Relaxed structures: LaTe2

Films of LaTe2 with (100) faces were cut to different thicknesses. Each has the bulk's composition, and bare surfaces. The in-plane lattice was held at the bulk's, and all atoms relaxed.

LaTe2 (Pma2), relaxed in PBEsol (VASP):
{"group": "Pma2", "cell": {"a": 9.034, "b": 4.501, "c": 9.078}, "sites": [["La", "2b", 0, 0.5, 0.7269], ["La", "2c", 0.25, 0.0128, 0.273], ["Te", "2a", 0, 0, 0.9998], ["Te", "2b", 0, 0.5, 0.365], ["Te", "2c", 0.25, 0.0031, 0.6349], ["Te", "2c", 0.25, 0.5318, 0.9999]]}

The (100) surface of LaTe2 (Pma2), 6.8 Å film, relaxed in PBEsol (VASP):
9
Lattice="4.5014 0 0 0 9.0777 0 0 0 17.517" pbc="T T F"
Te 0.024 8.955 6.496
Te 2.275 3.441 6.55
La 2.275 6.522 6.736
Te 2.274 0.024 8.759
La 0.024 2.59 8.759
Te 0.024 5.768 8.759
La 2.275 6.522 10.781
Te 2.275 3.441 10.967
Te 0.024 8.955 11.021

The (100) surface of LaTe2 (Pma2), 11.3 Å film, relaxed in PBEsol (VASP):
15
Lattice="4.5014 0 0 0 9.0777 0 0 0 22.0341" pbc="T T F"
Te 4.495 8.769 6.224
Te 2.252 3.454 6.548
La 2.246 6.584 6.8
La 0.002 2.542 8.585
Te 2.255 0.038 8.81
Te 4.5 5.782 8.918
Te 0 0.087 11.017
Te 2.251 3.285 11.017
La 2.251 6.657 11.017
Te 0.001 5.782 13.116
Te 2.246 0.038 13.224
La 4.499 2.542 13.449
La 2.255 6.584 15.234
Te 2.249 3.454 15.486
Te 0.007 8.769 15.81

The (100) surface of LaTe2 (Pma2), 15.8 Å film, relaxed in PBEsol (VASP):
21
Lattice="4.5014 0 0 0 9.0777 0 0 0 26.5511" pbc="T T F"
Te 4.483 8.782 6.414
Te 2.262 3.423 6.52
La 2.244 6.506 6.906
La 0.013 2.56 8.578
Te 2.264 0.022 8.822
Te 0.005 5.744 9.009
Te 0.028 0.057 10.929
Te 2.268 3.33 11.011
La 2.265 6.629 11.123
Te 2.274 0.082 13.276
La 0.021 2.537 13.276
Te 0.015 5.794 13.276
La 2.265 6.629 15.429
Te 2.268 3.33 15.54
Te 0.028 0.057 15.622
Te 0.005 5.744 17.542
Te 2.264 0.022 17.729
La 0.013 2.56 17.973
La 2.244 6.506 19.645
Te 2.262 3.423 20.031
Te 4.483 8.782 20.137

The (100) surface of LaTe2 (Pma2), 20.3 Å film, relaxed in PBEsol (VASP):
27
Lattice="4.5014 0 0 0 9.0777 0 0 0 31.0682" pbc="T T F"
Te 4.284 8.743 6.352
Te 2.301 3.402 6.531
La 2.124 6.482 6.906
La 0.069 2.512 8.575
Te 2.374 9.065 8.8
Te 4.473 5.715 9.028
Te 0.141 0.043 10.982
Te 2.276 3.313 11.009
La 2.282 6.605 11.146
Te 2.228 0.087 13.224
La 4.5 2.552 13.251
Te 0.009 5.817 13.341
Te 0 0.086 15.534
Te 2.251 3.382 15.534
La 2.251 6.687 15.534
Te 4.492 5.817 17.727
Te 2.274 0.087 17.844
La 0.001 2.552 17.818
La 2.219 6.605 19.922
Te 4.361 0.043 20.087
Te 2.226 3.313 20.059
Te 0.028 5.715 22.04
Te 2.127 9.065 22.268
La 4.432 2.512 22.493
La 2.377 6.482 24.162
Te 2.201 3.402 24.537
Te 0.217 8.743 24.716
